Computed properties of Ta2TiMo9 (Immm)

Ta2TiMo9 was built from NbMo3 (Fm-3m) by replacing Nb by Ta, then replacing 33.3% of the Ta by Ti in an ordered pattern.

Method
Our DFT code relaxed the cell in r2SCAN, with our DFT code's soft PAW datasets, plane waves to 500 eV, Gaussian smearing of 0.1 eV. A copy was also relaxed with the hybrid HSE06 (our DFT code) and PBEsol (our DFT code).

Computing times, on virtual CPUs of a shared AMD EPYC server
Method | k-points | One run
r2SCAN (our DFT code) | 7×7×7 | 1.8 min on 1 CPU
PBEsol (our DFT code) | 7×7×7 | 64 s on 1 CPU
OFR2 (VASP) | 7×7×7 | not given
r2SCAN+SOC (our DFT code) | 7×7×7 | 91 s on 4 CPUs
HSE12s (our DFT code) | 7×7×7 | 49 s on 12 CPUs
HSE06 (our DFT code) | 7×7×7 | 80 s on 12 CPUs
One run is the wall time to compute the 12-atom cell from scratch, at fixed geometry with those k-points, plus any analysis of its bands, orbitals and charges, which differs between methods.

HSE06 tends to make a metal's bands too wide and its moments too large, so a GGA is often nearer to measurement. The density of states is a broadened average over interpolated bands, and can be 20% or more from the value at the Fermi level itself.

Properties
Formation energy (eV/atom): r2SCAN gives −0.121, HSE06 gives −0.112, PBEsol gives −0.125
Volume per atom (Å³): r2SCAN gives 15.94, HSE06 gives 15.74, PBEsol gives 15.62
Bulk modulus (GPa): PBEsol gives 255
Density of states within 0.4 eV of E_F (states/eV per atom): r2SCAN gives 0.56, HSE06 gives 0.48, PBEsol gives 0.58
Shear modulus (GPa): PBEsol gives 103
Debye temperature from elasticity (K): PBEsol gives 403

It has no band gap in r2SCAN, and the states at the Fermi level are mainly Mo d. It has none in HSE12s or HSE06 either.

Stability
At 0 K, r2SCAN finds no imaginary vibration at the zone centre. Its r2SCAN energy of mixing from TaMo3 and TiMo3 in the Fm-3m structure is −4 meV/atom.

Structure
data_Ta2TiMo9
_symmetry_space_group_name_H-M 'Immm'
_symmetry_Int_Tables_number 71
_cell_length_a 4.484
_cell_length_b 6.339
_cell_length_c 13.455
_cell_angle_alpha 90
_cell_angle_beta 90
_cell_angle_gamma 90
loop_
_atom_site_label
_atom_site_fract_x
_atom_site_fract_y
_atom_site_fract_z
Ti1 0 0 0
Ta1 0 0 0.3335
Mo1 0.5 0 0.1657
Mo2 0 0.5 0
Mo3 0 0.2493 0.1663
Mo4 0.5 0.2487 0